VMo2TaC4 (Cmmm)

VMo2TaC4 was derived from VNb2TaC4 (Cmmm; itself made from TaC by substitution) by replacing Nb by Mo.

Method
We optimised the atoms and lattice with plane-wave r2SCAN in our DFT code, keeping the symmetry. For comparison we relaxed it with PBEsol (our DFT code), the machine-learned potential SevenNet-l3i5 and PBE (GPAW).

Computing times, on virtual CPUs of a shared Intel Xeon (Granite Rapids) server
Method | k-points | One run
r2SCAN (our DFT code) | 7×7×11 | 74 s on 1 CPU
r2SCAN (VASP) | 7×7×11 | not given
PBEsol (our DFT code) | 7×7×11 | 37 s on 1 CPU
PBE (GPAW) | 7×7×11 | not given
r2SCAN+SOC (our DFT code) | 7×7×11 | 2.4 min on 4 CPUs
SevenNet-l3i5 | n/a | under 1 s on 1 CPU
One run is the wall time to compute the 8-atom cell from scratch, at fixed geometry with those k-points, plus any analysis of its bands, orbitals and charges, which differs between methods.

A machine-learned potential finds that this structure, once disturbed, distorts and gains at least 10 meV per atom. The density of states is a broadened average over interpolated bands, and can be 20% or more from the value at the Fermi level itself. The formation energy's elemental references include diamond-cubic C.

Structure
{"space_group": "Cmmm (No. 65)", "abc_angstrom": [6.119, 8.684, 3.074], "angles": [90, 90, 90], "sites": [["C", "4g", 0.242, 0, 0], ["C", "4j", 0, 0.2452, 0.5], ["V", "2d", 0, 0, 0.5], ["Mo", "4e", 0.25, 0.25, 0], ["Ta", "2c", 0, 0.5, 0.5]]}

Stability
At 0 K, PBEsol finds no imaginary vibration at the zone centre, though SevenNet-l3i5 finds it unstable, with imaginary vibration at the zone centre (down to 147i cm⁻¹).

Properties
Property | Method and value
Formation energy (eV/atom) | r2SCAN gives −0.272, PBEsol gives −0.257, SevenNet-l3i5 gives −0.218, PBE gives −0.224
Volume per atom (Å³) | r2SCAN gives 10.21, PBEsol gives 10.02, SevenNet-l3i5 gives 10.34, PBE gives 10.29
Bulk modulus (GPa) | PBEsol gives 344, SevenNet-l3i5 gives 323
Density of states at E_F (states/eV per atom) | r2SCAN gives 0.50, PBEsol gives 0.50, PBE gives 0.53
Shear modulus (GPa) | PBEsol gives 198, SevenNet-l3i5 gives 122
Debye temperature from elasticity (K) | PBEsol gives 691, SevenNet-l3i5 gives 549

It has no band gap in r2SCAN, and the states at the Fermi level are mainly Mo d and V d.